Relaxed structures: CaNiSb2

Films of CaNiSb2 with (100) faces were cut to different thicknesses. Each has the bulk's composition, and bare surfaces. Indices refer to the conventional cell of the ordered crystal (P4/nmm). The in-plane lattice was held at the bulk's, and all atoms relaxed.

CaNiSb2 (P4/nmm), relaxed in r2SCAN+rVV10:
{"group": "P4/nmm", "origin": 2, "cell": {"a": 4.323, "c": 9.842}, "sites": [["Ca", "2c", 0.25, 0.25, 0.7542], ["Ni", "2a", 0.25, 0.75, 0], ["Sb", "2b", 0.25, 0.75, 0.5], ["Sb", "2c", 0.25, 0.25, 0.1304]]}

The (100) surface of CaNiSb2 (P4/nmm), 4.3 Å film, relaxed in r2SCAN:
8
Lattice="4.3416 0 0 0 9.9386 0 0 0 15.1548" pbc="T T F"
Sb 0 0.696 5.92
Sb 2.171 5.042 6.584
Ni 2.171 9.839 6.839
Ca 0 7.577 7.047
Ca 2.171 2.362 8.108
Ni 0 0.1 8.316
Sb 0 4.896 8.571
Sb 2.171 9.242 9.235

The (100) surface of CaNiSb2 (P4/nmm), 4.3 Å film, relaxed in PBEsol:
8
Lattice="4.3096 0 0 0 9.637 0 0 0 15.1548" pbc="T T F"
Sb 0 0.89 6.009
Sb 2.155 4.779 6.589
Ca 0 7.372 6.787
Ni 2.155 9.608 6.837
Ni 0 0.029 8.318
Ca 2.155 2.265 8.367
Sb 0 4.858 8.566
Sb 2.155 8.747 9.146

The (100) surface of CaNiSb2 (P4/nmm), 4.3 Å film, relaxed in r2SCAN+rVV10:
8
Lattice="4.323 0 0 0 9.8485 0 0 0 15.1548" pbc="T T F"
Sb 0 0.764 5.948
Sb 2.162 4.956 6.582
Ni 2.162 9.773 6.84
Ca 0 7.514 6.949
Ca 2.162 2.335 8.206
Ni 0 0.075 8.315
Sb 0 4.893 8.573
Sb 2.162 9.085 9.207

The (100) surface of CaNiSb2 (P4/nmm), 6.5 Å film, relaxed in r2SCAN:
12
Lattice="4.3416 0 0 0 9.9386 0 0 0 17.3096" pbc="T T F"
Ca 0 7.657 6.267
Sb 0 1.004 6.449
Sb 2.171 5.366 6.488
Ni 2.171 0.049 7.073
Ca 2.171 2.62 8.655
Sb 0 5.081 8.655
Sb 2.171 8.11 8.655
Ni 0 9.641 8.655
Ni 2.171 0.049 10.237
Sb 2.171 5.366 10.821
Sb 0 1.004 10.86
Ca 0 7.657 11.043

The (100) surface of CaNiSb2 (P4/nmm), 6.5 Å film, relaxed in PBEsol:
12
Lattice="4.3096 0 0 0 9.637 0 0 0 17.3096" pbc="T T F"
Ca 0 7.454 6.25
Sb 0 1.052 6.496
Sb 2.155 5.171 6.493
Ni 2.155 0.028 7.08
Ca 2.155 2.518 8.655
Sb 0 4.937 8.655
Sb 2.155 7.774 8.655
Ni 0 9.337 8.655
Ni 2.155 0.028 10.23
Sb 0 1.052 10.813
Sb 2.155 5.171 10.817
Ca 0 7.454 11.06

The (100) surface of CaNiSb2 (P4/nmm), 6.5 Å film, relaxed in r2SCAN+rVV10:
12
Lattice="4.323 0 0 0 9.8485 0 0 0 17.3096" pbc="T T F"
Ca 0 7.592 6.263
Sb 0 1.021 6.456
Sb 2.162 5.293 6.487
Ni 2.162 0.046 7.075
Ca 2.162 2.591 8.655
Sb 0 5.034 8.655
Sb 2.162 8.022 8.655
Ni 0 9.564 8.655
Ni 2.162 0.046 10.235
Sb 2.162 5.293 10.823
Sb 0 1.021 10.853
Ca 0 7.592 11.047

The (100) surface of CaNiSb2 (P4/nmm), 8.6 Å film, relaxed in r2SCAN:
16
Lattice="4.3416 0 0 0 9.9386 0 0 0 19.4644" pbc="T T F"
Sb 0 0.982 6.025
Sb 2.171 5.082 6.473
Ca 0 7.669 6.527
Ni 2.171 0.035 6.758
Ni 0 9.929 8.297
Ca 2.171 2.479 8.408
Sb 0 5.116 8.437
Sb 2.171 8.79 8.919
Sb 0 1.148 10.545
Sb 2.171 4.822 11.027
Ca 0 7.459 11.056
Ni 2.171 0.01 11.167
Ni 0 9.904 12.706
Ca 2.171 2.27 12.938
Sb 0 4.857 12.991
Sb 2.171 8.957 13.439

The (100) surface of CaNiSb2 (P4/nmm), 8.6 Å film, relaxed in PBEsol:
16
Lattice="4.3096 0 0 0 9.637 0 0 0 19.4644" pbc="T T F"
Sb 0 1.091 6.09
Sb 2.155 4.921 6.533
Ca 0 7.49 6.48
Ni 2.155 0.052 6.774
Ni 0 0.009 8.324
Ca 2.155 2.376 8.459
Sb 0 5.014 8.494
Sb 2.155 8.452 8.897
Sb 0 1.185 10.567
Sb 2.155 4.623 10.971
Ca 0 7.261 11.006
Ni 2.155 9.628 11.14
Ni 0 9.585 12.691
Sb 0 4.716 12.931
Ca 2.155 2.147 12.984
Sb 2.155 8.546 13.375

The (100) surface of CaNiSb2 (P4/nmm), 8.6 Å film, relaxed in r2SCAN+rVV10:
16
Lattice="4.323 0 0 0 9.8485 0 0 0 19.4644" pbc="T T F"
Sb 0 1.022 6.054
Sb 2.162 5.032 6.485
Ca 0 7.617 6.509
Ni 2.162 0.042 6.773
Ni 0 9.844 8.312
Ca 2.162 2.455 8.431
Sb 0 5.086 8.45
Sb 2.162 8.685 8.914
Sb 0 1.164 10.551
Sb 2.162 4.763 11.015
Ca 0 7.394 11.033
Ni 2.162 0.004 11.152
Ni 0 9.807 12.691
Ca 2.162 2.231 12.956
Sb 0 4.817 12.979
Sb 2.162 8.827 13.41

The (100) surface of CaNiSb2 (P4/nmm), 10.8 Å film, relaxed in r2SCAN:
20
Lattice="4.3416 0 0 0 9.9386 0 0 0 21.6192" pbc="T T F"
Sb 0 1.011 6.215
Sb 2.171 5.128 6.421
Ca 0 7.62 6.504
Ni 2.171 0.068 6.843
Ca 2.171 2.495 8.479
Sb 0 4.98 8.492
Ni 0 9.935 8.543
Sb 2.171 8.592 8.799
Ni 2.171 0.084 10.81
Sb 0 1.287 10.81
Sb 2.171 4.945 10.81
Ca 0 7.382 10.81
Sb 2.171 8.592 12.82
Ca 2.171 2.495 13.14
Sb 0 4.98 13.127
Ni 0 9.935 13.076
Ni 2.171 0.068 14.776
Ca 0 7.62 15.115
Sb 2.171 5.128 15.198
Sb 0 1.011 15.404

The (100) surface of CaNiSb2 (P4/nmm), 10.8 Å film, relaxed in PBEsol:
20
Lattice="4.3096 0 0 0 9.637 0 0 0 21.6192" pbc="T T F"
Sb 0 1.086 6.278
Sb 2.155 4.933 6.47
Ca 0 7.419 6.468
Ni 2.155 0.061 6.859
Ca 2.155 2.385 8.546
Sb 0 4.861 8.54
Ni 0 9.617 8.559
Sb 2.155 8.237 8.783
Ni 2.155 0.032 10.81
Sb 0 1.266 10.81
Sb 2.155 4.807 10.81
Ca 0 7.223 10.81
Sb 2.155 8.237 12.836
Ca 2.155 2.385 13.073
Sb 0 4.861 13.079
Ni 0 9.617 13.06
Ni 2.155 0.061 14.76
Sb 2.155 4.933 15.149
Ca 0 7.419 15.151
Sb 0 1.086 15.342

The (100) surface of CaNiSb2 (P4/nmm), 10.8 Å film, relaxed in r2SCAN+rVV10:
20
Lattice="4.323 0 0 0 9.8485 0 0 0 21.6192" pbc="T T F"
Sb 0 1.035 6.238
Sb 2.162 5.059 6.43
Ca 0 7.557 6.494
Ni 2.162 0.068 6.855
Ca 2.162 2.466 8.505
Sb 0 4.944 8.503
Ni 0 9.846 8.554
Sb 2.162 8.49 8.798
Ni 2.162 0.069 10.81
Sb 0 1.284 10.81
Sb 2.162 4.9 10.81
Ca 0 7.329 10.81
Sb 2.162 8.49 12.821
Ca 2.162 2.466 13.114
Sb 0 4.944 13.116
Ni 0 9.846 13.065
Ni 2.162 0.068 14.764
Ca 0 7.557 15.125
Sb 2.162 5.059 15.19
Sb 0 1.035 15.381
